Relaxed structures: Si

In pure Si, one Si atom in 32 was replaced by F, Nb or Re. All runs used one cell of 32 atoms, in which the atoms and the lattice relaxed.

F substituting for Si in Si (Fd-3m), 1 in 32, spin-polarized, relaxed in r2SCAN (VASP):
32
Lattice="-5.2728 -5.307 -5.5262 -5.307 -5.2728 5.5262 -5.4683 5.4683 5.5605" pbc="T T T"
Si -6.672 -1.246 -1.344
F -1.746 -0.9 -0.523
Si -7.978 -5.247 -0.122
Si -5.268 -2.626 -0.046
Si -10.569 -2.657 0.112
Si -2.788 0.143 0.205
Si -9.245 -6.58 1.309
Si -6.645 -3.98 1.309
Si -12.026 -3.883 1.423
Si -9.342 -1.199 1.423
Si -11.927 -9.136 1.468
Si -4.089 -1.298 1.468
Si -10.636 -5.272 2.727
Si -7.953 -2.589 2.727
Si -5.45 0.1 2.756
Si -10.656 0.234 2.783
Si -9.293 -3.932 4.092
Si -12.051 -1.174 4.134
Si -4.071 1.426 4.089
Si -9.216 1.679 4.101
Si -6.706 -1.246 4.182
Si -10.657 -2.568 5.426
Si -13.388 -5.161 5.498
Si -5.327 -2.65 5.48
Si -8.064 0.163 5.498
Si -12.032 -3.801 6.847
Si -9.424 -1.193 6.847
Si -13.067 -2.171 8.186
Si -11.054 -0.158 8.186
Si -8.052 -2.468 8.283
Si -8.186 2.738 8.309
Si -9.631 1.298 9.627

F substituting for Si in Si (Fd-3m), 1 in 32, spin-polarized, relaxed in PBEsol (VASP):
32
Lattice="-5.257 -5.2983 -5.5111 -5.2983 -5.257 5.5111 -5.4598 5.4598 5.5524" pbc="T T T"
Si -6.656 -1.238 -1.325
F -1.721 -0.918 -0.508
Si -7.964 -5.231 -0.119
Si -5.246 -2.629 -0.049
Si -10.566 -2.628 0.089
Si -2.783 0.144 0.214
Si -9.215 -6.574 1.312
Si -6.62 -3.979 1.312
Si -12.003 -3.865 1.421
Si -9.329 -1.191 1.421
Si -11.895 -9.107 1.472
Si -4.087 -1.299 1.472
Si -10.612 -5.265 2.712
Si -7.929 -2.582 2.712
Si -5.452 0.101 2.75
Si -10.627 0.24 2.79
Si -9.264 -3.93 4.071
Si -12.026 -1.168 4.134
Si -4.071 1.432 4.071
Si -9.18 1.695 4.08
Si -6.699 -1.24 4.186
Si -10.627 -2.568 5.41
Si -13.368 -5.134 5.487
Si -5.308 -2.65 5.462
Si -8.06 0.174 5.487
Si -12.015 -3.775 6.836
Si -9.419 -1.179 6.836
Si -13.002 -2.129 8.195
Si -11.065 -0.192 8.195
Si -8.039 -2.444 8.261
Si -8.178 2.731 8.301
Si -9.632 1.284 9.591

Nb substituting for Si in Si (Fd-3m), 1 in 32, spin-polarized, relaxed in r2SCAN (VASP):
{"group": "I-43m", "cell": {"a": 10.936}, "sites": [["Nb", "2a", 0, 0, 0], ["Si", "6b", 0, 0, 0.5], ["Si", "8c", 0.1327, 0.1327, 0.8673], ["Si", "24g", 0.0005, 0.2522, 0.2522], ["Si", "24g", 0.1239, 0.1239, 0.3752]]}

Nb substituting for Si in Si (Fd-3m), 1 in 32, spin-polarized, relaxed in PBEsol (VASP):
{"group": "I-43m", "cell": {"a": 10.919}, "sites": [["Nb", "2a", 0, 0, 0], ["Si", "6b", 0, 0, 0.5], ["Si", "8c", 0.1322, 0.1322, 0.8678], ["Si", "24g", 0.0007, 0.2522, 0.2522], ["Si", "24g", 0.1239, 0.1239, 0.3752]]}

Re substituting for Si in Si (Fd-3m), 1 in 32, spin-polarized, relaxed in r2SCAN (VASP):
{"group": "I-43m", "cell": {"a": 10.89}, "sites": [["Re", "2a", 0, 0, 0], ["Si", "6b", 0, 0, 0.5], ["Si", "8c", 0.1255, 0.1255, 0.8745], ["Si", "24g", 0.0007, 0.2507, 0.2507], ["Si", "24g", 0.1248, 0.1248, 0.3751]]}

Re substituting for Si in Si (Fd-3m), 1 in 32, spin-polarized, relaxed in PBEsol (VASP) (doubtful):
{"group": "I-43m", "cell": {"a": 10.874}, "sites": [["Re", "2a", 0, 0, 0], ["Si", "6b", 0, 0, 0.5], ["Si", "8c", 0.1245, 0.1245, 0.8755], ["Si", "24g", 0.0005, 0.2505, 0.2505], ["Si", "24g", 0.1248, 0.1248, 0.3749]]}
